Relaxed structures: Nb2CSTe

Sheets with different numbers of (0001) layers were taken from layered Nb2CSTe, stacked as in the bulk. Each sheet stands free in vacuum, and its atoms and in-plane lattice relaxed.

Nb2CSTe (P3m1), relaxed in rVV10:
{"group": "P3m1", "cell": {"a": 3.375, "c": 9.235}, "sites": [["C", "1b", "1/3", "2/3", 0.8792], ["Nb", "1a", 0, 0, 0.0101], ["Nb", "1c", "2/3", "1/3", 0.7598], ["S", "1c", "2/3", "1/3", 0.1848], ["Te", "1a", 0, 0, 0.5282]]}

A sheet of Nb2CSTe (P3m1), 1 layer, relaxed in r2SCAN+D3(BJ):
5
Lattice="3.3366 0 0 -1.6683 2.8896 0 0 0 19.0608" pbc="T T F"
Te 0 0 6.549
Nb 1.668 0.963 8.641
C 0 1.926 9.736
Nb 0 0 10.939
S 1.668 0.963 12.522

A sheet of Nb2CSTe (P3m1), 1 layer, relaxed in rVV10:
5
Lattice="3.3757 0 0 -1.6878 2.9234 0 0 0 19.0608" pbc="T T F"
Te 0 0 6.503
Nb 1.688 0.974 8.637
C 0 1.949 9.738
Nb 0 0 10.953
S 1.688 0.974 12.557

A sheet of Nb2CSTe (P3m1), 2 layers, relaxed in r2SCAN+D3(BJ):
10
Lattice="3.3348 0 0 -1.6674 2.888 0 0 0 28.2603" pbc="T T F"
Te 0 0 6.574
Nb 1.667 0.963 8.669
C 0 1.925 9.758
Nb 0 0 10.96
S 1.667 0.963 12.545
Te 0 0 15.723
Nb 1.667 0.963 17.815
C 0 1.925 18.914
Nb 0 0 20.116
S 1.667 0.963 21.7

A sheet of Nb2CSTe (P3m1), 2 layers, relaxed in rVV10:
10
Lattice="3.3757 0 0 -1.6878 2.9234 0 0 0 28.2603" pbc="T T F"
Te 0 0 6.481
Nb 1.688 0.974 8.617
C 0 1.949 9.713
Nb 0 0 10.925
S 1.688 0.974 12.535
Te 0 0 15.723
Nb 1.688 0.974 17.858
C 0 1.949 18.964
Nb 0 0 20.176
S 1.688 0.974 21.782

A sheet of Nb2CSTe (P3m1), 3 layers, relaxed in r2SCAN+D3(BJ):
15
Lattice="3.333 0 0 -1.6665 2.8865 0 0 0 37.4597" pbc="T T F"
Te 0 0 6.613
Nb 1.667 0.962 8.71
C 0 1.924 9.801
Nb 0 0 11.001
S 1.667 0.962 12.589
Te 0 0 15.738
Nb 1.667 0.962 17.835
C 0 1.924 18.931
Nb 0 0 20.128
S 1.667 0.962 21.716
Te 0 0 24.886
Nb 1.667 0.962 26.979
C 0 1.924 28.08
Nb 0 0 29.281
S 1.667 0.962 30.866

A sheet of Nb2CSTe (P3m1), 3 layers, relaxed in rVV10:
15
Lattice="3.375 0 0 -1.6875 2.9228 0 0 0 37.4597" pbc="T T F"
Te 0 0 6.464
Nb 1.687 0.974 8.602
C 0 1.949 9.699
Nb 0 0 10.91
S 1.687 0.974 12.521
Te 0 0 15.691
Nb 1.687 0.974 17.831
C 0 1.949 18.934
Nb 0 0 20.142
S 1.687 0.974 21.754
Te 0 0 24.942
Nb 1.687 0.974 27.078
C 0 1.949 28.185
Nb 0 0 29.398
S 1.687 0.974 31.003
